Relaxed structures: MgCuSb

In MgCuSb, one Cu atom in 8 was replaced by Zn, Cd or Hg. All runs used one cell of 24 atoms, in which the atoms and the lattice relaxed.

Zn substituting for Cu in MgCuSb (F-43m), 1 in 8, relaxed in PBEsol (VASP):
{"group": "F-43m", "cell": {"a": 12.41}, "sites": [["Cu", "4c", 0.25, 0.25, 0.25], ["Cu", "24f", 0, 0, 0.2504], ["Mg", "16e", 0.1204, 0.1204, 0.8796], ["Mg", "16e", 0.1259, 0.1259, 0.3741], ["Sb", "16e", 0.1233, 0.1233, 0.6233], ["Sb", "16e", 0.1256, 0.1256, 0.1256], ["Zn", "4d", 0.25, 0.25, 0.75]]}

Cd substituting for Cu in MgCuSb (F-43m), 1 in 8, relaxed in PBEsol (VASP):
{"group": "F-43m", "cell": {"a": 12.497}, "sites": [["Cd", "4d", 0.25, 0.25, 0.75], ["Cu", "4c", 0.25, 0.25, 0.25], ["Cu", "24f", 0, 0, 0.2509], ["Mg", "16e", 0.1177, 0.1177, 0.8823], ["Mg", "16e", 0.1262, 0.1262, 0.3738], ["Sb", "16e", 0.1196, 0.1196, 0.6196], ["Sb", "16e", 0.1258, 0.1258, 0.1258]]}

Hg substituting for Cu in MgCuSb (F-43m), 1 in 8, relaxed in PBEsol (VASP):
{"group": "F-43m", "cell": {"a": 12.494}, "sites": [["Cu", "4c", 0.25, 0.25, 0.25], ["Cu", "24f", 0, 0, 0.2505], ["Hg", "4d", 0.25, 0.25, 0.75], ["Mg", "16e", 0.1199, 0.1199, 0.8801], ["Mg", "16e", 0.1269, 0.1269, 0.3731], ["Sb", "16e", 0.1179, 0.1179, 0.6179], ["Sb", "16e", 0.1252, 0.1252, 0.1252]]}
